Trigonal Hf2CSe from first principles

The starting structure is a calculated one from the Alexandria database (agm001942883).

Structure relaxed by r2SCAN in our DFT code. Relaxed separately: PBEsol (our DFT code).

Computing times, on virtual CPUs of a shared AMD EPYC server
Method | k-points | One run
r2SCAN (our DFT code) | 12×12×12 | 70 s on 1 CPU
PBEsol (our DFT code) | 12×12×12 | 40 s on 1 CPU
rSCAN (GPAW) | 12×12×12 | not given
r2SCAN-L (VASP) | 12×12×12 | not given
HSE06 (our DFT code) | 10×10×10 | 54 s on 8 CPUs
HSEsol (our DFT code) | 10×10×10 | 41 s on 8 CPUs
One run is the wall time to compute the 4-atom cell from scratch, at fixed geometry with those k-points, plus any analysis of its bands, orbitals and charges, which differs between methods.

The formation energy's elemental references include diamond-cubic C. The plasma energy is the unscreened one, from the bands' slopes on the Fermi surface, which was sampled on a fine grid of its own, and not on the k-mesh. It is not the plasmon's energy, which is shifted by transitions between bands. Among metals that have been measured, Drude fits to optical data mostly come within 10% of such values for simple and noble metals. They are up to about 40% lower for transition metals and their compounds, and lower still for strongly correlated ones. The mean over directions is a root mean square, and can be far from the value in any one direction: here the values in the basal plane and along c differ by a factor of up to 3.2. Spin-orbit coupling can matter with Hf: in tests on metals with 5d elements, it lowered the plasma energy by 5% typically and 17% at most. The resistivity is only the part that phonons cause in a perfect, ordered crystal, by the Boltzmann equation with harmonic phonons and no thermal expansion. In tests, half of 74 compounds measured 1.1 to 2 times r2SCAN's value, or 1.2 to 2.1 times PBEsol's, in part from their defects. A quarter measured more, carbides often several times as much, and a few about a third less than was computed. Spin-orbit coupling is left out, and can matter with Hf: in tests with Ta, W, Re, Ir and Pt, leaving it out put the resistivity 4 to 36% low. The mean over directions is the inverse of the mean conductivity, and is near a polycrystal's value.

{"space_group": "R-3m (No. 166, hexagonal axes)", "abc_angstrom": [3.453, 3.453, 18.688], "angles": [90, 90, 120], "sites": [["C", "3a", 0, 0, 0], ["Se", "3b", 0, 0, 0.5], ["Hf", "6c", 0, 0, 0.2719]]}

At 0 K, r2SCAN finds no imaginary vibration in a supercell of 500 atoms.

Formation energy (eV/atom): r2SCAN gives −1.256, PBEsol gives −1.161
Volume per atom (Å³): r2SCAN gives 16.08, PBEsol gives 15.68
Resistivity from phonons at 300 K (mean over directions), in μΩ cm: r2SCAN gives 39.0, PBEsol gives 34.0
Drude plasma energy (mean over directions), in eV: r2SCAN gives 2.51, PBEsol gives 2.74

It has no band gap in r2SCAN, and the states at the Fermi level are mainly Hf d. It has none in HSE06 or HSEsol either.

A sample of this composition has been made, with a cell that fits P63/mmc (Wang et al., 2021).